InAgSe (P4/mmm)

This crystal was derived from InCuO (Cmme; itself made from Cu2O by substitution) by replacing Cu by Na, then replacing O by Se, then replacing Na by Ag.

How was it computed?
GPAW relaxed the cell in PBE, with GPAW's PBE PAW data sets, plane waves to 550 eV, Gaussian smearing of 0.1 eV. A copy was also relaxed with the machine-learned potential SevenNet-l3i5.

Computing times, on virtual CPUs of a shared server
Method | k-points | One run
PBE (GPAW) | 9×9×7 | 58 s on 2 CPUs
SevenNet-l3i5 | n/a | under 1 s on 1 CPU
One run is the wall time to compute the 3-atom cell from scratch, at fixed geometry with those k-points, plus any analysis of its bands, orbitals and charges, which differs between methods.

The cell's proportions changed by 23% as it relaxed. A machine-learned potential finds that this structure, once disturbed, distorts and gains at least 230 meV per atom. The density of states is a broadened average over interpolated bands, and can be 20% or more from the value at the Fermi level itself. In a related crystal, the density of states at E_F and mean Fermi velocity still moved on a denser k-mesh. The Fermi velocity is from interpolated bands, which at times puts it 10 to 20% too low.

Where are the atoms?
The crystal is tetragonal (P4/mmm). Its primitive cell in POSCAR format:
InAgSe
1.0
3.7526 0 0
0 0 3.7526
0 -6.1586 0
Se Ag In
1 1 1
Direct
0 0.5 0.5
0.5 0 0.5
0 0.5 0

What is known of its stability?
At 0 K, SevenNet-l3i5 finds it unstable, with imaginary vibration at the zone centre (down to 36i cm⁻¹). In PBE it is unstable against its elements.

What does the calculation predict?
Formation energy (eV/atom): PBE gives 0.053, SevenNet-l3i5 gives 0.058
Volume per atom (Å³): PBE gives 28.91, SevenNet-l3i5 gives 30.17
Density of states at E_F (states/eV per atom): PBE gives 0.48
Mean Fermi velocity (10⁵ m/s): PBE gives 5.5

It has no band gap in PBE, and the states at the Fermi level are mainly Se p and In p.